Relaxed structures: Mn3Co

In Mn3Co, every Co atom was replaced by Fe or Ni. Each began in the structure of Mn3Co, and the atoms and the lattice relaxed within its symmetry.

Mn3Co (Pm-3m), relaxed in r2SCAN (VASP) (doubtful):
{"group": "Pm-3m", "cell": {"a": 3.449}, "sites": [["Co", "1a", 0, 0, 0], ["Mn", "3c", 0, 0.5, 0.5]]}

Mn3Co (Pm-3m), relaxed in mBEEF (VASP) (doubtful):
{"group": "Pm-3m", "cell": {"a": 3.423}, "sites": [["Co", "1a", 0, 0, 0], ["Mn", "3c", 0, 0.5, 0.5]]}

Mn3Co (Pm-3m), relaxed in r2SCAN+rVV10 (VASP) (doubtful):
{"group": "Pm-3m", "cell": {"a": 3.44}, "sites": [["Co", "1a", 0, 0, 0], ["Mn", "3c", 0, 0.5, 0.5]]}

Mn3Fe (Pm-3m), relaxed in LDA (GPAW):
{"group": "Pm-3m", "cell": {"a": 3.417}, "sites": [["Fe", "1a", 0, 0, 0], ["Mn", "3c", 0, 0.5, 0.5]]}

Mn3Fe (Pm-3m), relaxed in mBEEF (VASP):
{"group": "Pm-3m", "cell": {"a": 3.425}, "sites": [["Fe", "1a", 0, 0, 0], ["Mn", "3c", 0, 0.5, 0.5]]}

Mn3Fe (Pm-3m), relaxed in r2SCAN+rVV10 (VASP):
{"group": "Pm-3m", "cell": {"a": 3.445}, "sites": [["Fe", "1a", 0, 0, 0], ["Mn", "3c", 0, 0.5, 0.5]]}

Mn3Ni (Pm-3m), relaxed in r2SCAN (VASP) (doubtful):
{"group": "Pm-3m", "cell": {"a": 3.46}, "sites": [["Mn", "3c", 0, 0.5, 0.5], ["Ni", "1a", 0, 0, 0]]}

Mn3Ni (Pm-3m), relaxed in r2SCAN+rVV10 (VASP) (doubtful):
{"group": "Pm-3m", "cell": {"a": 3.45}, "sites": [["Mn", "3c", 0, 0.5, 0.5], ["Ni", "1a", 0, 0, 0]]}
